Relaxed structures: Sc4Pt2AgCu

One point defect at a time was put into Sc4Pt2AgCu: Ag-on-Cu antisite; Pt vacancy; Sc-on-Pt antisite. The perfect cell has 32 atoms. Its lattice was held, and the atoms relaxed.

A neutral Ag-on-Cu antisite in Sc4Pt2AgCu (R-3m), 32-atom cell, relaxed in r2SCAN:
{"group": "R-3m", "cell": {"a": 9.325, "c": 22.877}, "sites": [["Ag", "3a", 0, 0, 0], ["Ag", "3b", 0, 0, 0.5], ["Ag", "9d", 0, 0.5, 0.5], ["Cu", "9e", 0, 0.5, 0], ["Pt", "6c", 0, 0, 0.2498], ["Pt", "18h", 0.0002, 0.5001, 0.7501], ["Sc", "6c", 0, 0, 0.1245], ["Sc", "6c", 0, 0, 0.373], ["Sc", "18h", 0.0015, 0.5008, 0.1221], ["Sc", "18h", 0.0059, 0.503, 0.3729]]}

A neutral Ag-on-Cu antisite in Sc4Pt2AgCu (R-3m), 32-atom cell, relaxed in PBEsol:
{"group": "R-3m", "cell": {"a": 9.252, "c": 22.689}, "sites": [["Ag", "3a", 0, 0, 0], ["Ag", "3b", 0, 0, 0.5], ["Ag", "9d", 0, 0.5, 0.5], ["Cu", "9e", 0, 0.5, 0], ["Pt", "6c", 0, 0, 0.2496], ["Pt", "18h", 0.0005, 0.5002, 0.7502], ["Sc", "6c", 0, 0, 0.1245], ["Sc", "6c", 0, 0, 0.373], ["Sc", "18h", 0.0015, 0.5007, 0.1222], ["Sc", "18h", 0.0059, 0.5029, 0.3729]]}

A neutral Pt vacancy in Sc4Pt2AgCu (R-3m), 32-atom cell, relaxed in r2SCAN:
{"group": "R3m", "cell": {"a": 9.325, "c": 22.877}, "sites": [["Ag", "3a", 0, 0, 0.0001], ["Ag", "9b", 0.0048, 0.5024, 0.999], ["Cu", "3a", 0, 0, 0.5004], ["Cu", "9b", 0.1681, 0.3362, 0.8341], ["Pt", "3a", 0, 0, 0.2492], ["Pt", "9b", 0.0007, 0.5004, 0.2506], ["Pt", "9b", 0.0017, 0.5008, 0.7495], ["Sc", "3a", 0, 0, 0.1266], ["Sc", "3a", 0, 0, 0.3794], ["Sc", "3a", 0, 0, 0.622], ["Sc", "3a", 0, 0, 0.8701], ["Sc", "9b", 0.0028, 0.5014, 0.6222], ["Sc", "9b", 0.0046, 0.5023, 0.3789], ["Sc", "9b", 0.1674, 0.3347, 0.4613], ["Sc", "9b", 0.1675, 0.335, 0.2053]]}

A neutral Pt vacancy in Sc4Pt2AgCu (R-3m), 32-atom cell, relaxed in PBEsol:
{"group": "R3m", "cell": {"a": 9.252, "c": 22.689}, "sites": [["Ag", "3a", 0, 0, 0.9996], ["Ag", "9b", 0.1698, 0.3395, 0.3346], ["Cu", "3a", 0, 0, 0.4989], ["Cu", "9b", 0.0034, 0.5017, 0.4991], ["Pt", "3a", 0, 0, 0.7505], ["Pt", "9b", 0.1671, 0.3341, 0.0827], ["Pt", "9b", 0.1679, 0.3358, 0.5842], ["Sc", "3a", 0, 0, 0.13], ["Sc", "3a", 0, 0, 0.3773], ["Sc", "3a", 0, 0, 0.6203], ["Sc", "3a", 0, 0, 0.8734], ["Sc", "9b", 0.0017, 0.5009, 0.8722], ["Sc", "9b", 0.0019, 0.5009, 0.1281], ["Sc", "9b", 0.1682, 0.3364, 0.7111], ["Sc", "9b", 0.1697, 0.3394, 0.9544]]}

A neutral Sc-on-Pt antisite in Sc4Pt2AgCu (R-3m), 32-atom cell, relaxed in r2SCAN:
{"group": "R3m", "cell": {"a": 9.325, "c": 22.877}, "sites": [["Ag", "3a", 0, 0, 0.9966], ["Ag", "9b", 0.1761, 0.3523, 0.3375], ["Cu", "3a", 0, 0, 0.495], ["Cu", "9b", 0.024, 0.512, 0.4938], ["Pt", "3a", 0, 0, 0.2523], ["Pt", "9b", 0.1668, 0.3336, 0.0851], ["Pt", "9b", 0.1687, 0.3374, 0.5851], ["Sc", "3a", 0, 0, 0.1302], ["Sc", "3a", 0, 0, 0.3749], ["Sc", "3a", 0, 0, 0.6128], ["Sc", "3a", 0, 0, 0.7477], ["Sc", "3a", 0, 0, 0.8764], ["Sc", "9b", 0.007, 0.5035, 0.8738], ["Sc", "9b", 0.0149, 0.5074, 0.1306], ["Sc", "9b", 0.1697, 0.3394, 0.9552], ["Sc", "9b", 0.1761, 0.3522, 0.7103]]}

A neutral Sc-on-Pt antisite in Sc4Pt2AgCu (R-3m), 32-atom cell, relaxed in PBEsol:
{"group": "R3m", "cell": {"a": 9.252, "c": 22.689}, "sites": [["Ag", "3a", 0, 0, 0.0032], ["Ag", "9b", 0.0172, 0.5086, 0.9963], ["Cu", "3a", 0, 0, 0.5051], ["Cu", "9b", 0.177, 0.3539, 0.8384], ["Pt", "3a", 0, 0, 0.7485], ["Pt", "9b", 0.001, 0.5005, 0.2486], ["Pt", "9b", 0.0045, 0.5023, 0.7479], ["Sc", "3a", 0, 0, 0.1241], ["Sc", "3a", 0, 0, 0.2529], ["Sc", "3a", 0, 0, 0.3868], ["Sc", "3a", 0, 0, 0.6252], ["Sc", "3a", 0, 0, 0.8702], ["Sc", "9b", 0.0057, 0.5029, 0.3779], ["Sc", "9b", 0.0172, 0.5086, 0.6228], ["Sc", "9b", 0.1697, 0.3394, 0.4596], ["Sc", "9b", 0.1733, 0.3465, 0.203]]}
